Relaxed structures: K5AuP2

In K5AuP2, one K atom in 30 (next to 7 K and 4 P) was replaced by Rb or Cs. All runs used one cell of 48 atoms, in which the atoms and the lattice relaxed.

K5AuP2 (P63/mmc), relaxed in HSE06:
{"group": "P6_3/mmc", "cell": {"a": 5.674, "c": 18.76}, "sites": [["Au", "2d", "1/3", "2/3", 0.75], ["K", "2c", "1/3", "2/3", 0.25], ["K", "4e", 0, 0, 0.1437], ["K", "4f", "1/3", "2/3", 0.0486], ["P", "4f", "1/3", "2/3", 0.6226]]}

K5AuP2 (P63/mmc), relaxed in r2SCAN:
{"group": "P6_3/mmc", "cell": {"a": 5.64, "c": 18.75}, "sites": [["Au", "2c", "1/3", "2/3", 0.25], ["K", "2d", "1/3", "2/3", 0.75], ["K", "4e", 0, 0, 0.1462], ["K", "4f", "1/3", "2/3", 0.5486], ["P", "4f", "1/3", "2/3", 0.1225]]}

K5AuP2 (P63/mmc), relaxed in r2SCAN+D3(BJ):
{"group": "P6_3/mmc", "cell": {"a": 5.581, "c": 18.596}, "sites": [["Au", "2d", "1/3", "2/3", 0.75], ["K", "2c", "1/3", "2/3", 0.25], ["K", "4e", 0, 0, 0.1462], ["K", "4f", "1/3", "2/3", 0.049], ["P", "4f", "1/3", "2/3", 0.6218]]}

Rb substituting for K (next to 7 K and 4 P) in K5AuP2 (P63/mmc), 1 in 30, relaxed in HSE06:
{"group": "P31m", "cell": {"a": 9.834, "c": 18.819}, "sites": [["Au", "1a", 0, 0, 0.2478], ["Au", "2b", "1/3", "2/3", 0.2523], ["Au", "3c", 0, 0.6667, 0.7493], ["K", "1a", 0, 0, 0.5426], ["K", "1a", 0, 0, 0.7258], ["K", "2b", "1/3", "2/3", 0.5509], ["K", "2b", "1/3", "2/3", 0.7624], ["K", "2b", "1/3", "2/3", 0.9539], ["K", "3c", 0, 0.3234, 0.854], ["K", "3c", 0, 0.3325, 0.1449], ["K", "3c", 0, 0.3336, 0.3569], ["K", "3c", 0, 0.3426, 0.644], ["K", "3c", 0, 0.6653, 0.0485], ["K", "3c", 0, 0.6654, 0.4516], ["K", "3c", 0, 0.6667, 0.2501], ["P", "1a", 0, 0, 0.1211], ["P", "1a", 0, 0, 0.3745], ["P", "2b", "1/3", "2/3", 0.1251], ["P", "2b", "1/3", "2/3", 0.3793], ["P", "3c", 0, 0.6544, 0.8763], ["P", "3c", 0, 0.6758, 0.6223], ["Rb", "1a", 0, 0, 0.9466]]}

Rb substituting for K (next to 7 K and 4 P) in K5AuP2 (P63/mmc), 1 in 30, relaxed in PBEsol:
{"group": "P31m", "cell": {"a": 9.709, "c": 18.63}, "sites": [["Au", "1a", 0, 0, 0.7467], ["Au", "2b", "1/3", "2/3", 0.7501], ["Au", "3c", 0, 0.3339, 0.2503], ["K", "1a", 0, 0, 0.2571], ["K", "1a", 0, 0, 0.4514], ["K", "2b", "1/3", "2/3", 0.0488], ["K", "2b", "1/3", "2/3", 0.2481], ["K", "2b", "1/3", "2/3", 0.4517], ["K", "3c", 0, 0.3327, 0.5483], ["K", "3c", 0, 0.3332, 0.7501], ["K", "3c", 0, 0.3358, 0.9515], ["K", "3c", 0, 0.664, 0.3556], ["K", "3c", 0, 0.6667, 0.8538], ["K", "3c", 0, 0.667, 0.6445], ["K", "3c", 0, 0.6698, 0.1465], ["P", "1a", 0, 0, 0.6195], ["P", "1a", 0, 0, 0.8741], ["P", "2b", "1/3", "2/3", 0.6226], ["P", "2b", "1/3", "2/3", 0.8778], ["P", "3c", 0, 0.331, 0.3778], ["P", "3c", 0, 0.3386, 0.1228], ["Rb", "1a", 0, 0, 0.0489]]}

Rb substituting for K (next to 7 K and 4 P) in K5AuP2 (P63/mmc), 1 in 30, relaxed in r2SCAN:
{"group": "P31m", "cell": {"a": 9.77, "c": 18.811}, "sites": [["Au", "1a", 0, 0, 0.2474], ["Au", "2b", "1/3", "2/3", 0.2525], ["Au", "3c", 0, 0.6669, 0.7491], ["K", "1a", 0, 0, 0.5422], ["K", "1a", 0, 0, 0.7233], ["K", "2b", "1/3", "2/3", 0.5512], ["K", "2b", "1/3", "2/3", 0.7642], ["K", "2b", "1/3", "2/3", 0.9542], ["K", "3c", 0, 0.3209, 0.8514], ["K", "3c", 0, 0.3323, 0.1475], ["K", "3c", 0, 0.3339, 0.3544], ["K", "3c", 0, 0.3441, 0.6467], ["K", "3c", 0, 0.6651, 0.0484], ["K", "3c", 0, 0.6658, 0.4515], ["K", "3c", 0, 0.6667, 0.25], ["P", "1a", 0, 0, 0.1206], ["P", "1a", 0, 0, 0.3742], ["P", "2b", "1/3", "2/3", 0.1252], ["P", "2b", "1/3", "2/3", 0.3796], ["P", "3c", 0, 0.6526, 0.8763], ["P", "3c", 0, 0.677, 0.6221], ["Rb", "1a", 0, 0, 0.9459]]}

Rb substituting for K (next to 7 K and 4 P) in K5AuP2 (P63/mmc), 1 in 30, relaxed in r2SCAN+D3(BJ):
{"group": "P31m", "cell": {"a": 9.669, "c": 18.657}, "sites": [["Au", "1a", 0, 0, 0.2469], ["Au", "2b", "1/3", "2/3", 0.2528], ["Au", "3c", 0, 0.6671, 0.749], ["K", "1a", 0, 0, 0.5421], ["K", "1a", 0, 0, 0.7224], ["K", "2b", "1/3", "2/3", 0.5519], ["K", "2b", "1/3", "2/3", 0.765], ["K", "2b", "1/3", "2/3", 0.9542], ["K", "3c", 0, 0.3201, 0.8513], ["K", "3c", 0, 0.3323, 0.1476], ["K", "3c", 0, 0.3341, 0.3544], ["K", "3c", 0, 0.3445, 0.6468], ["K", "3c", 0, 0.6652, 0.0487], ["K", "3c", 0, 0.6659, 0.4511], ["K", "3c", 0, 0.6667, 0.2499], ["P", "1a", 0, 0, 0.1193], ["P", "1a", 0, 0, 0.3744], ["P", "2b", "1/3", "2/3", 0.1248], ["P", "2b", "1/3", "2/3", 0.3807], ["P", "3c", 0, 0.6518, 0.8769], ["P", "3c", 0, 0.6774, 0.6213], ["Rb", "1a", 0, 0, 0.9451]]}

Cs substituting for K (next to 7 K and 4 P) in K5AuP2 (P63/mmc), 1 in 30, relaxed in HSE06:
{"group": "P31m", "cell": {"a": 9.841, "c": 18.875}, "sites": [["Au", "1a", 0, 0, 0.2523], ["Au", "2b", "1/3", "2/3", 0.2514], ["Au", "3c", 0, 0.6659, 0.7486], ["Cs", "1a", 0, 0, 0.9481], ["K", "1a", 0, 0, 0.544], ["K", "1a", 0, 0, 0.7243], ["K", "2b", "1/3", "2/3", 0.5503], ["K", "2b", "1/3", "2/3", 0.7628], ["K", "2b", "1/3", "2/3", 0.9527], ["K", "3c", 0, 0.3214, 0.8521], ["K", "3c", 0, 0.3323, 0.1463], ["K", "3c", 0, 0.3332, 0.3575], ["K", "3c", 0, 0.3434, 0.6436], ["K", "3c", 0, 0.6614, 0.0485], ["K", "3c", 0, 0.6667, 0.4517], ["K", "3c", 0, 0.6668, 0.2502], ["P", "1a", 0, 0, 0.1262], ["P", "1a", 0, 0, 0.3783], ["P", "2b", "1/3", "2/3", 0.1244], ["P", "2b", "1/3", "2/3", 0.3781], ["P", "3c", 0, 0.6501, 0.8752], ["P", "3c", 0, 0.6765, 0.6221]]}

Cs substituting for K (next to 7 K and 4 P) in K5AuP2 (P63/mmc), 1 in 30, relaxed in PBEsol:
{"group": "P31m", "cell": {"a": 9.713, "c": 18.688}, "sites": [["Au", "1a", 0, 0, 0.2523], ["Au", "2b", "1/3", "2/3", 0.2515], ["Au", "3c", 0, 0.666, 0.7488], ["Cs", "1a", 0, 0, 0.9482], ["K", "1a", 0, 0, 0.5444], ["K", "1a", 0, 0, 0.7268], ["K", "2b", "1/3", "2/3", 0.5501], ["K", "2b", "1/3", "2/3", 0.7616], ["K", "2b", "1/3", "2/3", 0.953], ["K", "3c", 0, 0.3214, 0.8517], ["K", "3c", 0, 0.3326, 0.1471], ["K", "3c", 0, 0.3331, 0.3562], ["K", "3c", 0, 0.3428, 0.6447], ["K", "3c", 0, 0.6629, 0.0479], ["K", "3c", 0, 0.6665, 0.4517], ["K", "3c", 0, 0.6667, 0.2496], ["P", "1a", 0, 0, 0.1256], ["P", "1a", 0, 0, 0.3789], ["P", "2b", "1/3", "2/3", 0.124], ["P", "2b", "1/3", "2/3", 0.3787], ["P", "3c", 0, 0.6508, 0.8759], ["P", "3c", 0, 0.6759, 0.6218]]}

Cs substituting for K (next to 7 K and 4 P) in K5AuP2 (P63/mmc), 1 in 30, relaxed in r2SCAN:
{"group": "P31m", "cell": {"a": 9.778, "c": 18.866}, "sites": [["Au", "1a", 0, 0, 0.7485], ["Au", "2b", "1/3", "2/3", 0.7482], ["Au", "3c", 0, 0.3337, 0.2516], ["Cs", "1a", 0, 0, 0.053], ["K", "1a", 0, 0, 0.2795], ["K", "1a", 0, 0, 0.4568], ["K", "2b", "1/3", "2/3", 0.0466], ["K", "2b", "1/3", "2/3", 0.2343], ["K", "2b", "1/3", "2/3", 0.4492], ["K", "3c", 0, 0.3332, 0.75], ["K", "3c", 0, 0.3334, 0.5484], ["K", "3c", 0, 0.3377, 0.9518], ["K", "3c", 0, 0.6545, 0.3536], ["K", "3c", 0, 0.6666, 0.6449], ["K", "3c", 0, 0.6675, 0.8512], ["K", "3c", 0, 0.6824, 0.1504], ["P", "1a", 0, 0, 0.6225], ["P", "1a", 0, 0, 0.8747], ["P", "2b", "1/3", "2/3", 0.6214], ["P", "2b", "1/3", "2/3", 0.8752], ["P", "3c", 0, 0.3219, 0.3782], ["P", "3c", 0, 0.3528, 0.125]]}

Cs substituting for K (next to 7 K and 4 P) in K5AuP2 (P63/mmc), 1 in 30, relaxed in r2SCAN+D3(BJ):
{"group": "P31m", "cell": {"a": 9.677, "c": 18.714}, "sites": [["Au", "1a", 0, 0, 0.749], ["Au", "2b", "1/3", "2/3", 0.7478], ["Au", "3c", 0, 0.3336, 0.2518], ["Cs", "1a", 0, 0, 0.0538], ["K", "1a", 0, 0, 0.28], ["K", "1a", 0, 0, 0.457], ["K", "2b", "1/3", "2/3", 0.0464], ["K", "2b", "1/3", "2/3", 0.2334], ["K", "2b", "1/3", "2/3", 0.4485], ["K", "3c", 0, 0.3333, 0.7503], ["K", "3c", 0, 0.3336, 0.5489], ["K", "3c", 0, 0.337, 0.9517], ["K", "3c", 0, 0.6543, 0.3535], ["K", "3c", 0, 0.6665, 0.6449], ["K", "3c", 0, 0.6674, 0.851], ["K", "3c", 0, 0.6833, 0.1507], ["P", "1a", 0, 0, 0.6223], ["P", "1a", 0, 0, 0.876], ["P", "2b", "1/3", "2/3", 0.6202], ["P", "2b", "1/3", "2/3", 0.8756], ["P", "3c", 0, 0.3216, 0.379], ["P", "3c", 0, 0.3537, 0.1244]]}
